Relaxed structures: GeSi2N4

Films of GeSi2N4 were cut with (001) or (100) faces. Each has the bulk's composition, and bare surfaces. Indices refer to the conventional cell of the ordered crystal (P21/m). On the hexagonal axes of the simpler crystal in which Si and Ge aren't told apart, (001) is of the type {10-10} and (100) is of the type {10-10}. The in-plane lattice was held at the bulk's, and all atoms relaxed.

The (001) surface of GeSi2N4 (P21/m), 13.6 Å film, relaxed in PBEsol (Quantum ESPRESSO):
28
Lattice="7.7438 0 0 0 2.9662 0 0 0 26.358" pbc="T T F"
N 2.871 0.742 5.985
Ge 3.172 2.225 6.832
N 4.008 2.225 8.532
N 6.511 0.742 8.653
N 1.268 2.225 8.921
Si 5.631 2.225 9.051
Si 0.4 0.742 9.322
Si 2.848 2.225 9.789
N 2.823 0.742 10.723
N 5.508 2.225 10.816
N 0.086 0.742 11.047
Si 6.155 0.742 11.488
Ge 1.565 0.742 12.103
N 5.974 0.742 13.205
N 1.723 2.225 13.153
Ge 6.131 2.225 14.255
Si 1.542 2.225 14.87
N 7.61 2.225 15.311
N 2.188 0.742 15.542
N 4.873 2.225 15.635
Si 4.849 0.742 16.569
Si 7.297 2.225 17.036
Si 2.065 0.742 17.307
N 6.429 0.742 17.437
N 1.185 2.225 17.705
N 3.689 0.742 17.826
Ge 4.525 0.742 19.526
N 4.826 2.225 20.373

The (100) surface of GeSi2N4 (P21/m), 13.5 Å film, relaxed in PBEsol (Quantum ESPRESSO):
28
Lattice="7.7745 0 0 0 2.9662 0 0 0 25.9538" pbc="T T F"
N 2.593 2.225 6.518
Si 2.692 0.742 7.209
N 6.855 2.225 8.264
N 4.065 0.742 8.461
Ge 5.841 0.742 8.507
N 1.493 0.742 8.683
Si 0.692 2.225 9.014
Si 3.663 0.742 10.116
N 5.488 0.742 10.587
N 0.303 2.225 10.757
N 3.067 2.225 10.853
Ge 6.353 2.225 11.324
Si 1.634 2.225 11.848
N 1.636 0.742 12.797
N 6.263 2.225 13.157
Si 6.264 0.742 14.106
Ge 1.546 0.742 14.63
N 4.832 0.742 15.101
N 7.596 0.742 15.197
N 2.411 2.225 15.367
Si 4.236 2.225 15.838
Si 7.207 0.742 16.94
N 6.406 2.225 17.271
Ge 2.058 2.225 17.447
N 3.833 2.225 17.493
N 1.044 0.742 17.689
Si 5.207 2.225 18.745
N 5.306 0.742 19.436
